Relaxed structures: BaPdH2

In BaPdH2, every Ba atom was replaced by Ca or Sr. Each began in the structure of BaPdH2, and the atoms and the lattice relaxed within its symmetry.

BaPdH2 (R-3m), relaxed in PBEsol (Quantum ESPRESSO):
{"group": "R-3m", "cell": {"a": 4.607, "c": 12.453}, "sites": [["Ba", "3a", 0, 0, 0], ["H", "6c", 0, 0, 0.3669], ["Pd", "3b", 0, 0, 0.5]]}

BaPdH2 (R-3m), relaxed in BEEF-vdW (VASP):
{"group": "R-3m", "cell": {"a": 4.659, "c": 13.469}, "sites": [["Ba", "3a", 0, 0, 0], ["H", "6c", 0, 0, 0.3752], ["Pd", "3b", 0, 0, 0.5]]}

BaPdH2 (R-3m), relaxed in vdW-DF-cx (SIESTA):
{"group": "R-3m", "cell": {"a": 4.618, "c": 12.402}, "sites": [["Ba", "3a", 0, 0, 0], ["H", "6c", 0, 0, 0.3652], ["Pd", "3b", 0, 0, 0.5]]}

CaPdH2 (R-3m), relaxed in r2SCAN (VASP):
{"group": "R-3m", "cell": {"a": 3.886, "c": 13.374}, "sites": [["Ca", "3a", 0, 0, 0], ["H", "6c", 0, 0, 0.3769], ["Pd", "3b", 0, 0, 0.5]]}

CaPdH2 (R-3m), relaxed in PBEsol (Quantum ESPRESSO):
{"group": "R-3m", "cell": {"a": 3.839, "c": 13.193}, "sites": [["Ca", "3a", 0, 0, 0], ["H", "6c", 0, 0, 0.3752], ["Pd", "3b", 0, 0, 0.5]]}

CaPdH2 (R-3m), relaxed in BEEF-vdW (VASP):
{"group": "R-3m", "cell": {"a": 3.938, "c": 13.671}, "sites": [["Ca", "3a", 0, 0, 0], ["H", "6c", 0, 0, 0.3775], ["Pd", "3b", 0, 0, 0.5]]}

CaPdH2 (R-3m), relaxed in vdW-DF-cx (SIESTA):
{"group": "R-3m", "cell": {"a": 3.855, "c": 13.213}, "sites": [["Ca", "3a", 0, 0, 0], ["H", "6c", 0, 0, 0.3745], ["Pd", "3b", 0, 0, 0.5]]}

SrPdH2 (R-3m), unstable to distortion according to a learned potential, relaxed in PBEsol (Quantum ESPRESSO):
{"group": "R-3m", "cell": {"a": 4.212, "c": 12.955}, "sites": [["H", "6c", 0, 0, 0.3726], ["Pd", "3b", 0, 0, 0.5], ["Sr", "3a", 0, 0, 0]]}

SrPdH2 (R-3m), unstable to distortion according to a learned potential, relaxed in BEEF-vdW (VASP):
{"group": "R-3m", "cell": {"a": 4.292, "c": 13.639}, "sites": [["H", "6c", 0, 0, 0.377], ["Pd", "3b", 0, 0, 0.5], ["Sr", "3a", 0, 0, 0]]}

SrPdH2 (R-3m), unstable to distortion according to a learned potential, relaxed in vdW-DF-cx (SIESTA):
{"group": "R-3m", "cell": {"a": 4.222, "c": 12.975}, "sites": [["H", "6c", 0, 0, 0.3718], ["Pd", "3b", 0, 0, 0.5], ["Sr", "3a", 0, 0, 0]]}

SrPdH2 (R-3m), held on the lattice of BaPdH2, relaxed in r2SCAN (VASP):
{"group": "R-3m", "cell": {"a": 4.631, "c": 12.914}, "sites": [["H", "6c", 0, 0, 0.3714], ["Pd", "3b", 0, 0, 0.5], ["Sr", "3a", 0, 0, 0]]}

SrPdH2 (R-3m), held on the lattice of BaPdH2, relaxed in PBEsol (Quantum ESPRESSO):
{"group": "R-3m", "cell": {"a": 4.607, "c": 12.454}, "sites": [["H", "6c", 0, 0, 0.3666], ["Pd", "3b", 0, 0, 0.5], ["Sr", "3a", 0, 0, 0]]}

SrPdH2 (R-3m), held on the lattice of BaPdH2, relaxed in BEEF-vdW (VASP):
{"group": "R-3m", "cell": {"a": 4.659, "c": 13.468}, "sites": [["H", "6c", 0, 0, 0.3747], ["Pd", "3b", 0, 0, 0.5], ["Sr", "3a", 0, 0, 0]]}

SrPdH2 (R-3m), held on the lattice of BaPdH2, relaxed in vdW-DF-cx (SIESTA):
{"group": "R-3m", "cell": {"a": 4.617, "c": 12.418}, "sites": [["H", "6c", 0, 0, 0.365], ["Pd", "3b", 0, 0, 0.5], ["Sr", "3a", 0, 0, 0]]}
